Relaxed structures: YGaO3

In YGaO3, one Ga atom in 6 was replaced by Nb, Rh or Ta. All runs used one cell of 30 atoms, in which the atoms and the lattice relaxed.

YGaO3 (P63cm), relaxed in r2SCANh:
{"group": "P6_3cm", "cell": {"a": 6.038, "c": 11.595}, "sites": [["Ga", "6c", 0, 0.3343, 0.2739], ["O", "2a", 0, 0, 0.2951], ["O", "4b", "1/3", "2/3", 0.2567], ["O", "6c", 0, 0.3073, 0.1122], ["O", "6c", 0, 0.3589, 0.4349], ["Y", "2a", 0, 0, 0.4998], ["Y", "4b", "1/3", "2/3", 0.0404]]}

Nb substituting for Ga in YGaO3 (P63cm), 1 in 6, relaxed in HSE06:
30
Lattice="6.2195 0 0.042 -3.1097 5.3302 -0.021 0.0817 0 11.435" pbc="T T T"
Y -0.013 3.504 0.445
Y 3.096 1.826 0.466
O 1.953 0 1.184
O 5.229 1.605 1.319
O 2.119 3.726 1.298
O 2.945 1.781 2.874
O -0.165 3.549 2.853
Nb 2.293 0 3.14
Ga 4.89 1.282 3.183
Ga 1.78 4.048 3.162
O 0.446 0 3.483
O 5.156 1.862 4.99
O 2.046 3.469 4.969
O 2.384 0 5.116
Y 0.092 0 5.773
Y 3.207 1.806 6.209
Y 0.097 3.524 6.188
O 4.39 0 7.043
O 1.056 1.657 6.984
O -2.054 3.673 6.963
O 3.163 1.792 8.673
O 0.054 3.538 8.652
Ga -1.99 3.559 8.837
Ga 4.185 0 8.88
Ga 1.119 1.771 8.858
O 0.122 0 9.087
O 4.092 0 10.714
O 1.182 1.913 10.72
O 4.291 3.418 10.741
Y 6.272 0 11.472

Nb substituting for Ga in YGaO3 (P63cm), 1 in 6, relaxed in PBEsol:
30
Lattice="6.1827 0 0.0445 -3.0914 5.278 -0.0223 0.0855 0 11.5065" pbc="T T T"
Y 3.077 1.806 0.478
Y -0.014 3.472 0.456
O 1.925 0 1.203
O 5.195 1.578 1.315
O 2.103 3.7 1.292
O 2.919 1.808 2.886
O -0.172 3.47 2.864
Nb 2.289 0 3.158
Ga 4.882 1.302 3.206
Ga 1.791 3.976 3.183
O 0.426 0 3.517
O 5.13 1.858 5.037
O 2.038 3.42 5.015
O 2.381 0 5.14
Y 0.098 0 5.795
Y 0.102 3.491 6.239
Y 3.193 1.787 6.262
O 1.053 1.627 7.031
O -2.038 3.651 7.009
O 4.377 0 7.083
O 3.151 1.776 8.714
O 0.06 3.502 8.692
Ga 4.176 0 8.939
Ga 1.113 1.76 8.915
Ga -1.979 3.518 8.893
O 0.1 0 9.152
O 4.054 0 10.787
O 1.186 1.898 10.787
O 4.278 3.38 10.809
Y 6.234 0 11.531

Nb substituting for Ga in YGaO3 (P63cm), 1 in 6, relaxed in r2SCAN:
30
Lattice="6.2159 0 0.0404 -3.1079 5.3179 -0.0202 0.0783 0 11.4915" pbc="T T T"
Y -0.012 3.496 0.448
Y 3.096 1.822 0.468
O 1.945 0 1.192
O 5.227 1.594 1.324
O 2.119 3.724 1.303
O 2.945 1.799 2.888
O -0.163 3.519 2.867
Nb 2.295 0 3.153
Ga 4.895 1.287 3.197
Ga 1.787 4.031 3.177
O 0.431 0 3.502
O 5.149 1.864 5.013
O 2.041 3.454 4.992
O 2.38 0 5.139
Y 0.09 0 5.797
Y 3.202 1.802 6.244
Y 0.094 3.516 6.224
O 1.052 1.647 7.026
O -2.056 3.671 7.006
O 4.389 0 7.08
O 3.16 1.789 8.714
O 0.052 3.529 8.694
Ga 4.185 0 8.924
Ga 1.114 1.771 8.902
Ga -1.994 3.547 8.882
O 0.108 0 9.13
O 4.078 0 10.762
O 1.183 1.911 10.766
O 4.291 3.407 10.786
Y 6.265 0 11.518

Nb substituting for Ga in YGaO3 (P63cm), 1 in 6, relaxed in r2SCANh:
30
Lattice="6.2026 0 0.0388 -3.1013 5.312 -0.0194 0.0755 0 11.4505" pbc="T T T"
Y -0.011 3.491 0.446
Y 3.09 1.821 0.465
O 1.946 0 1.187
O 5.217 1.594 1.321
O 2.116 3.718 1.302
O 2.939 1.792 2.88
O -0.162 3.52 2.86
Nb 2.291 0 3.143
Ga 4.881 1.281 3.184
Ga 1.78 4.031 3.164
O 0.429 0 3.482
O 5.137 1.86 4.99
O 2.036 3.452 4.971
O 2.368 0 5.121
Y 0.086 0 5.778
Y 3.192 1.801 6.217
Y 0.091 3.511 6.198
O 1.047 1.648 7.001
O -2.054 3.664 6.982
O 4.375 0 7.054
O 3.151 1.785 8.687
O 0.049 3.527 8.668
Ga 4.167 0 8.89
Ga 1.112 1.767 8.87
Ga -1.99 3.545 8.851
O 0.113 0 9.094
O 4.071 0 10.722
O 1.177 1.908 10.727
O 4.278 3.404 10.746
Y 6.251 0 11.478

Rh substituting for Ga in YGaO3 (P63cm), 1 in 6, spin-polarized, relaxed in HSE06:
30
Lattice="6.0705 0 -0.0037 -3.0352 5.2635 0.0019 -0.0072 0 11.6444" pbc="T T T"
Y 3.04 1.758 0.452
Y 0.005 3.506 0.453
O 1.885 0 1.226
O 5.136 1.612 1.284
O 2.101 3.651 1.286
O 3.065 1.825 2.942
O 0.03 3.438 2.944
Rh 2.047 0 3.228
Ga 5.053 1.755 3.178
Ga 2.018 3.509 3.179
O 5.981 0 3.452
O 4.972 1.895 5.067
O 1.937 3.368 5.069
O 2.168 0 5.168
Y 6.047 0 5.837
Y 3.032 1.766 6.325
Y -0.003 3.498 6.327
O 4.2 0 7.132
O 0.925 1.619 7.134
O 3.96 3.645 7.132
O 3.03 1.754 8.801
O -0.005 3.51 8.803
Ga 4.04 0 9.014
Ga 1.009 1.755 9.016
Ga -2.026 3.508 9.018
O 0 0 9.26
O 3.895 0 10.875
O 1.081 1.89 10.879
O 4.116 3.374 10.877
Y -0.004 0 11.638

Rh substituting for Ga in YGaO3 (P63cm), 1 in 6, spin-polarized, relaxed in PBEsol:
30
Lattice="6.051 0 0.0024 -3.0255 5.2527 -0.0012 0.0046 0 11.6417" pbc="T T T"
Y 3.022 1.751 0.467
Y -0.003 3.502 0.466
O 1.862 0 1.219
O 5.12 1.601 1.29
O 2.095 3.652 1.289
O 3.049 1.818 2.924
O 0.023 3.435 2.923
Rh 2.048 0 3.229
Ga 5.035 1.747 3.185
Ga 2.01 3.506 3.184
O 5.971 0 3.471
O -1.089 1.897 5.072
O 1.937 3.356 5.073
O 2.188 0 5.177
Y 6.046 0 5.831
Y 3.034 1.76 6.333
Y 0.009 3.493 6.332
O 4.209 0 7.129
O 0.928 1.608 7.127
O 3.954 3.645 7.128
O 3.031 1.75 8.786
O 0.006 3.503 8.785
Ga 4.038 0 9.018
Ga 1.016 1.753 9.016
Ga -2.009 3.5 9.015
O 0.012 0 9.269
O 3.883 0 10.885
O 1.088 1.895 10.885
O 4.113 3.357 10.886
Y 0.006 0 11.63

Rh substituting for Ga in YGaO3 (P63cm), 1 in 6, spin-polarized, relaxed in r2SCAN:
30
Lattice="6.0758 0 -0.0031 -3.0379 5.2734 0.0016 -0.006 0 11.6624" pbc="T T T"
Y 3.044 1.765 0.46
Y 0.006 3.508 0.461
O 1.886 0 1.244
O 5.142 1.607 1.278
O 2.104 3.667 1.279
O 3.082 1.867 2.94
O 0.044 3.407 2.941
Rh 2.073 0 3.246
Ga 5.055 1.753 3.181
Ga 2.017 3.521 3.182
O 5.94 0 3.46
O 4.972 1.907 5.083
O 1.934 3.366 5.084
O 2.183 0 5.164
Y 6.04 0 5.836
Y 3.04 1.78 6.345
Y 0.002 3.493 6.346
O 4.204 0 7.144
O 0.925 1.608 7.147
O -2.113 3.665 7.149
O 3.037 1.762 8.809
O -0.001 3.511 8.81
Ga 4.045 0 9.028
Ga 1.012 1.756 9.031
Ga -2.026 3.518 9.033
O -0.001 0 9.274
O 3.889 0 10.886
O 1.088 1.894 10.893
O -1.95 3.379 10.894
Y -0.006 0 11.653

Rh substituting for Ga in YGaO3 (P63cm), 1 in 6, spin-polarized, relaxed in r2SCANh:
30
Lattice="6.0617 0 -0.0044 -3.0308 5.2587 0.0022 -0.0086 0 11.6399" pbc="T T T"
Y 3.039 1.76 0.454
Y 0.008 3.498 0.456
O 1.883 0 1.242
O 5.131 1.604 1.277
O 2.1 3.654 1.279
O 3.074 1.855 2.939
O 0.043 3.404 2.942
Rh 2.063 0 3.237
Ga 5.044 1.749 3.173
Ga 2.013 3.509 3.176
O 5.932 0 3.448
O 4.959 1.901 5.069
O 1.928 3.358 5.071
O 2.173 0 5.152
Y 6.025 0 5.826
Y 3.03 1.774 6.33
Y -0.001 3.485 6.332
O 4.191 0 7.132
O 0.921 1.605 7.136
O -2.109 3.653 7.138
O 3.027 1.757 8.796
O -0.004 3.502 8.798
Ga 4.033 0 9.009
Ga 1.007 1.751 9.013
Ga -2.024 3.508 9.015
O -0.004 0 9.253
O 3.88 0 10.863
O 1.083 1.888 10.869
O -1.948 3.371 10.871
Y -0.008 0 11.631

Ta substituting for Ga in YGaO3 (P63cm), 1 in 6, relaxed in HSE06:
30
Lattice="6.2109 0 0.0414 -3.1054 5.3224 -0.0207 0.0804 0 11.4571" pbc="T T T"
Y -0.012 3.497 0.445
Y 3.094 1.826 0.466
O 1.956 0 1.196
O 5.218 1.6 1.313
O 2.113 3.723 1.292
O 2.933 1.802 2.886
O -0.172 3.52 2.866
Ta 2.3 0 3.149
Ga 4.891 1.296 3.185
Ga 1.785 4.027 3.164
O 0.437 0 3.482
O 5.147 1.856 5.006
O 2.042 3.467 4.985
O 2.383 0 5.12
Y 0.086 0 5.78
Y 3.203 1.806 6.225
Y 0.097 3.517 6.205
O 1.054 1.651 6.999
O -2.051 3.672 6.979
O 4.381 0 7.059
O 3.159 1.793 8.688
O 0.054 3.529 8.668
Ga 4.181 0 8.897
Ga 1.116 1.769 8.875
Ga -1.989 3.553 8.854
O 0.117 0 9.105
O 4.081 0 10.731
O 1.181 1.907 10.738
O 4.287 3.416 10.759
Y 6.261 0 11.49

Ta substituting for Ga in YGaO3 (P63cm), 1 in 6, relaxed in PBEsol:
30
Lattice="6.1766 0 0.0448 -3.0883 5.2691 -0.0224 0.0859 0 11.5288" pbc="T T T"
Y 3.075 1.805 0.477
Y -0.013 3.464 0.455
O 1.928 0 1.216
O 5.186 1.574 1.309
O 2.098 3.695 1.286
O 2.903 1.825 2.901
O -0.186 3.444 2.879
Ta 2.294 0 3.169
Ga 4.883 1.313 3.208
Ga 1.795 3.956 3.186
O 0.425 0 3.513
O 2.037 3.419 5.032
O 2.383 0 5.143
O 5.125 1.851 5.054
Y 0.094 0 5.802
Y 3.192 1.787 6.278
Y 0.104 3.483 6.256
O 1.055 1.619 7.047
O -2.034 3.65 7.024
O 4.372 0 7.099
O 3.15 1.776 8.73
O 0.061 3.493 8.708
Ga 1.112 1.756 8.932
Ga -1.976 3.513 8.91
Ga 4.174 0 8.956
O 0.096 0 9.171
O 4.047 0 10.804
O 1.189 1.892 10.805
O 4.277 3.377 10.827
Y 6.226 0 11.551

Ta substituting for Ga in YGaO3 (P63cm), 1 in 6, relaxed in r2SCAN:
30
Lattice="6.2113 0 0.041 -3.1056 5.312 -0.0205 0.0795 0 11.505" pbc="T T T"
Y -0.011 3.49 0.448
Y 3.094 1.822 0.468
O 1.949 0 1.205
O 5.219 1.591 1.319
O 2.114 3.721 1.299
O 2.932 1.812 2.901
O -0.174 3.5 2.881
Ta 2.301 0 3.162
Ga 4.894 1.297 3.198
Ga 1.789 4.015 3.178
O 0.432 0 3.494
O 5.147 1.858 5.025
O 2.041 3.454 5.004
O 2.384 0 5.137
Y 0.087 0 5.799
Y 0.096 3.509 6.234
Y 3.202 1.803 6.254
O 1.054 1.641 7.035
O -2.052 3.671 7.015
O 4.385 0 7.09
O 3.16 1.791 8.724
O 0.054 3.521 8.704
Ga 4.185 0 8.934
Ga 1.115 1.768 8.912
Ga -1.991 3.544 8.892
O 0.107 0 9.141
O 4.074 0 10.772
O 1.185 1.906 10.777
O 4.291 3.406 10.797
Y 6.26 0 11.531

Ta substituting for Ga in YGaO3 (P63cm), 1 in 6, relaxed in r2SCANh:
30
Lattice="6.1955 0 0.039 -3.0977 5.3049 -0.0195 0.0758 0 11.4677" pbc="T T T"
Y -0.01 3.485 0.445
Y 3.088 1.82 0.464
O 1.949 0 1.2
O 5.207 1.59 1.316
O 2.109 3.715 1.297
O 2.925 1.807 2.894
O -0.172 3.498 2.874
Ta 2.296 0 3.152
Ga 4.88 1.293 3.186
Ga 1.783 4.012 3.166
O 0.427 0 3.477
O 5.131 1.855 5.004
O 2.034 3.45 4.985
O 2.37 0 5.121
Y 0.082 0 5.781
Y 3.19 1.801 6.23
Y 0.093 3.504 6.211
O 1.048 1.641 7.013
O -2.05 3.664 6.993
O 4.368 0 7.067
O 3.149 1.787 8.699
O 0.051 3.518 8.68
Ga 4.168 0 8.903
Ga 1.11 1.764 8.883
Ga -1.988 3.541 8.863
O 0.108 0 9.109
O 4.063 0 10.735
O 1.178 1.902 10.741
O 4.276 3.403 10.76
Y 6.242 0 11.495
